Relaxed structures: W2B

In W2B, one W atom in 16 was replaced by Ni, Ga or Ir. All runs used one cell of 24 atoms, in which the atoms and the lattice relaxed.

Ni substituting for W in W2B (I4/mcm), 1 in 16, relaxed in r2SCAN:
{"group": "Imm2", "cell": {"a": 7.861, "b": 9.437, "c": 7.818}, "sites": [["B", "8e", 0.2491, 0.3741, 0.7511], ["B", "8e", 0.2493, 0.1247, 0.7494], ["Ni", "2a", 0, 0, 0.8293], ["W", "2a", 0, 0, 0.1657], ["W", "2b", 0, 0.5, 0.1711], ["W", "2b", 0, 0.5, 0.8286], ["W", "4c", 0.1685, 0, 0.5006], ["W", "4c", 0.1689, 0.5, 0.5011], ["W", "4d", 0, 0.2456, 0.6719], ["W", "4d", 0, 0.249, 0.33], ["W", "8e", 0.1681, 0.2464, 0.9991]]}

Ni substituting for W in W2B (I4/mcm), 1 in 16, relaxed in PBEsol:
{"group": "Imm2", "cell": {"a": 7.828, "b": 9.42, "c": 7.781}, "sites": [["B", "8e", 0.2492, 0.3746, 0.7509], ["B", "8e", 0.2493, 0.1236, 0.7496], ["Ni", "2a", 0, 0, 0.8289], ["W", "2a", 0, 0, 0.165], ["W", "2b", 0, 0.5, 0.1709], ["W", "2b", 0, 0.5, 0.8288], ["W", "4c", 0.1685, 0, 0.5002], ["W", "4c", 0.1687, 0.5, 0.5011], ["W", "4d", 0, 0.2454, 0.6722], ["W", "4d", 0, 0.249, 0.3301], ["W", "8e", 0.1683, 0.2468, 0.9992]]}

Ni substituting for W in W2B (I4/mcm), 1 in 16, relaxed in HSE06:
{"group": "Imm2", "cell": {"a": 7.847, "b": 9.416, "c": 7.803}, "sites": [["B", "8e", 0.2489, 0.3736, 0.7512], ["B", "8e", 0.2497, 0.1258, 0.749], ["Ni", "2a", 0, 0, 0.8297], ["W", "2a", 0, 0, 0.1665], ["W", "2b", 0, 0.5, 0.1716], ["W", "2b", 0, 0.5, 0.8279], ["W", "4c", 0.1683, 0, 0.5007], ["W", "4c", 0.1691, 0.5, 0.5013], ["W", "4d", 0, 0.2454, 0.6719], ["W", "4d", 0, 0.2491, 0.3299], ["W", "8e", 0.168, 0.2461, 0.999]]}

Ga substituting for W in W2B (I4/mcm), 1 in 16, relaxed in r2SCAN:
{"group": "Imm2", "cell": {"a": 7.919, "b": 9.455, "c": 7.83}, "sites": [["B", "8e", 0.2433, 0.3666, 0.2479], ["B", "8e", 0.2491, 0.375, 0.7495], ["Ga", "2a", 0, 0, 0.8383], ["W", "2a", 0, 0, 0.1723], ["W", "2b", 0, 0.5, 0.1709], ["W", "2b", 0, 0.5, 0.8293], ["W", "4c", 0.1657, 0.5, 0.5003], ["W", "4c", 0.1711, 0, 0.5046], ["W", "4d", 0, 0.2463, 0.6716], ["W", "4d", 0, 0.2467, 0.3299], ["W", "8e", 0.1689, 0.2472, 0.9967]]}

Ga substituting for W in W2B (I4/mcm), 1 in 16, relaxed in PBEsol:
{"group": "Imm2", "cell": {"a": 7.89, "b": 9.436, "c": 7.794}, "sites": [["B", "8e", 0.2431, 0.3675, 0.248], ["B", "8e", 0.249, 0.3752, 0.7495], ["Ga", "2a", 0, 0, 0.8381], ["W", "2a", 0, 0, 0.1717], ["W", "2b", 0, 0.5, 0.1707], ["W", "2b", 0, 0.5, 0.8296], ["W", "4c", 0.1655, 0.5, 0.5002], ["W", "4c", 0.1711, 0, 0.5041], ["W", "4d", 0, 0.2459, 0.6717], ["W", "4d", 0, 0.2467, 0.3301], ["W", "8e", 0.169, 0.2475, 0.9969]]}

Ga substituting for W in W2B (I4/mcm), 1 in 16, relaxed in HSE06:
{"group": "Imm2", "cell": {"a": 7.898, "b": 9.438, "c": 7.816}, "sites": [["B", "8e", 0.2436, 0.3671, 0.2479], ["B", "8e", 0.2491, 0.3753, 0.7495], ["Ga", "2a", 0, 0, 0.8385], ["W", "2a", 0, 0, 0.1731], ["W", "2b", 0, 0.5, 0.1712], ["W", "2b", 0, 0.5, 0.8289], ["W", "4c", 0.1659, 0.5, 0.5006], ["W", "4c", 0.171, 0, 0.5047], ["W", "4d", 0, 0.2468, 0.6719], ["W", "4d", 0, 0.2469, 0.3294], ["W", "8e", 0.1691, 0.2473, 0.9963]]}

Ir substituting for W in W2B (I4/mcm), 1 in 16, relaxed in r2SCAN:
{"group": "Imm2", "cell": {"a": 7.868, "b": 9.469, "c": 7.862}, "sites": [["B", "8e", 0.2495, 0.3739, 0.7513], ["B", "8e", 0.2495, 0.3728, 0.2487], ["Ir", "2a", 0, 0, 0.8279], ["W", "2a", 0, 0, 0.1681], ["W", "2b", 0, 0.5, 0.1717], ["W", "2b", 0, 0.5, 0.8309], ["W", "4c", 0.1687, 0.5, 0.5019], ["W", "4c", 0.1696, 0, 0.4983], ["W", "4d", 0, 0.2489, 0.3306], ["W", "4d", 0, 0.2513, 0.6692], ["W", "8e", 0.1689, 0.2478, 0.0004]]}

Ir substituting for W in W2B (I4/mcm), 1 in 16, relaxed in PBEsol:
{"group": "Imm2", "cell": {"a": 7.835, "b": 9.455, "c": 7.826}, "sites": [["B", "8e", 0.2494, 0.3735, 0.2488], ["B", "8e", 0.2496, 0.3744, 0.7512], ["Ir", "2a", 0, 0, 0.828], ["W", "2a", 0, 0, 0.1676], ["W", "2b", 0, 0.5, 0.1716], ["W", "2b", 0, 0.5, 0.8308], ["W", "4c", 0.1686, 0.5, 0.5017], ["W", "4c", 0.1697, 0, 0.4982], ["W", "4d", 0, 0.2489, 0.3307], ["W", "4d", 0, 0.251, 0.6695], ["W", "8e", 0.169, 0.2482, 0.0004]]}

Ir substituting for W in W2B (I4/mcm), 1 in 16, relaxed in HSE06:
{"group": "Imm2", "cell": {"a": 7.851, "b": 9.442, "c": 7.851}, "sites": [["B", "8e", 0.2494, 0.3735, 0.7515], ["B", "8e", 0.2498, 0.3724, 0.2485], ["Ir", "2a", 0, 0, 0.8278], ["W", "2a", 0, 0, 0.1686], ["W", "2b", 0, 0.5, 0.1721], ["W", "2b", 0, 0.5, 0.8308], ["W", "4c", 0.169, 0.5, 0.5022], ["W", "4c", 0.1693, 0, 0.4984], ["W", "4d", 0, 0.249, 0.3304], ["W", "4d", 0, 0.2517, 0.6687], ["W", "8e", 0.169, 0.2474, 0.0003]]}
